Relaxed structures: Al4C2Ge

In Al4C2Ge, every Al atom was replaced by Sc or In. Each began in the structure of Al4C2Ge, and the atoms and the lattice relaxed within its symmetry.

Al4C2Ge (R3m), unstable to distortion according to a learned potential, relaxed in rev-vdW-DF2 (VASP):
{"group": "R3m", "cell": {"a": 3.224, "c": 33.9}, "sites": [["Al", "3a", 0, 0, 0.1611], ["Al", "3a", 0, 0, 0.2899], ["Al", "3a", 0, 0, 0.6832], ["Al", "3a", 0, 0, 0.8893], ["C", "3a", 0, 0, 0.2322], ["C", "3a", 0, 0, 0.9856], ["Ge", "3a", 0, 0, 0.7587]]}

Al4C2Ge (R3m), unstable to distortion according to a learned potential, relaxed in LDA (SIESTA):
{"group": "R3m", "cell": {"a": 3.195, "c": 33.397}, "sites": [["Al", "3a", 0, 0, 0.1615], ["Al", "3a", 0, 0, 0.2896], ["Al", "3a", 0, 0, 0.6835], ["Al", "3a", 0, 0, 0.8888], ["C", "3a", 0, 0, 0.2314], ["C", "3a", 0, 0, 0.9856], ["Ge", "3a", 0, 0, 0.7597]]}

Sc4C2Ge (R3m), unstable to distortion according to a learned potential, relaxed in rev-vdW-DF2 (VASP):
{"group": "R3m", "cell": {"a": 3.654, "c": 33.64}, "sites": [["C", "3a", 0, 0, 0.0132], ["C", "3a", 0, 0, 0.7824], ["Ge", "3a", 0, 0, 0.2321], ["Sc", "3a", 0, 0, 0.1055], ["Sc", "3a", 0, 0, 0.3126], ["Sc", "3a", 0, 0, 0.7088], ["Sc", "3a", 0, 0, 0.8454]]}

Sc4C2Ge (R3m), unstable to distortion according to a learned potential, relaxed in LDA (SIESTA):
{"group": "R3m", "cell": {"a": 3.596, "c": 33.272}, "sites": [["C", "3a", 0, 0, 0.2174], ["C", "3a", 0, 0, 0.9868], ["Ge", "3a", 0, 0, 0.7678], ["Sc", "3a", 0, 0, 0.1546], ["Sc", "3a", 0, 0, 0.2912], ["Sc", "3a", 0, 0, 0.6876], ["Sc", "3a", 0, 0, 0.8947]]}

In4C2Ge (R3m), unstable to distortion according to a learned potential, relaxed in LDA (SIESTA):
{"group": "R3m", "cell": {"a": 3.518, "c": 38.486}, "sites": [["C", "3a", 0, 0, 0.2364], ["C", "3a", 0, 0, 0.9903], ["Ge", "3a", 0, 0, 0.7578], ["In", "3a", 0, 0, 0.1478], ["In", "3a", 0, 0, 0.2927], ["In", "3a", 0, 0, 0.6884], ["In", "3a", 0, 0, 0.8867]]}
